Relaxed structures: SrCu2O3

Hydrostatic pressure was applied to SrCu2O3. The atoms and the lattice relaxed at each pressure.

SrCu2O3 (Pmmn), at 5 GPa, relaxed in PBEsol (VASP):
{"group": "Pmmn", "origin": 2, "cell": {"a": 3.887, "b": 11.38, "c": 3.368}, "sites": [["Cu", "4e", 0.25, 0.5849, 0.5002], ["O", "2b", 0.25, 0.75, 0.5005], ["O", "4e", 0.25, 0.0798, 0.4998], ["Sr", "2a", 0.25, 0.25, 0.9996]]}

SrCu2O3 (started in Pmmn), at 5 GPa, relaxed in r2SCAN (VASP):
{"group": "Cmmm", "cell": {"a": 3.904, "b": 11.428, "c": 3.39}, "sites": [["Cu", "4j", 0, 0.3346, 0.5], ["O", "2c", 0, 0.5, 0.5], ["O", "4j", 0, 0.1702, 0.5], ["Sr", "2a", 0, 0, 0]]}

SrCu2O3 (Pmmn), at 10 GPa, relaxed in PBEsol (VASP):
{"group": "Pmmn", "origin": 2, "cell": {"a": 3.86, "b": 11.333, "c": 3.262}, "sites": [["Cu", "4e", 0.25, 0.5849, 0.5014], ["O", "2b", 0.25, 0.75, 0.5025], ["O", "4e", 0.25, 0.0796, 0.4986], ["Sr", "2a", 0.25, 0.25, 0.9982]]}

SrCu2O3 (Pmmn), at 10 GPa, relaxed in r2SCAN (VASP):
{"group": "Pmmn", "origin": 2, "cell": {"a": 3.876, "b": 11.379, "c": 3.287}, "sites": [["Cu", "4e", 0.25, 0.5845, 0.5097], ["O", "2b", 0.25, 0.75, 0.5148], ["O", "4e", 0.25, 0.0796, 0.4906], ["Sr", "2a", 0.25, 0.25, 0.9886]]}

SrCu2O3 (Pmmn), at 20 GPa, relaxed in PBEsol (VASP):
{"group": "Pmmn", "origin": 2, "cell": {"a": 3.818, "b": 11.257, "c": 3.097}, "sites": [["Cu", "4e", 0.25, 0.5849, 0.5047], ["O", "2b", 0.25, 0.75, 0.5064], ["O", "4e", 0.25, 0.079, 0.4951], ["Sr", "2a", 0.25, 0.25, 0.9946]]}

SrCu2O3 (Pmmn), at 20 GPa, relaxed in r2SCAN (VASP):
{"group": "Pmmn", "origin": 2, "cell": {"a": 3.834, "b": 11.298, "c": 3.125}, "sites": [["Cu", "4e", 0.25, 0.5846, 0.5052], ["O", "2b", 0.25, 0.75, 0.5088], ["O", "4e", 0.25, 0.0791, 0.4939], ["Sr", "2a", 0.25, 0.25, 0.993]]}
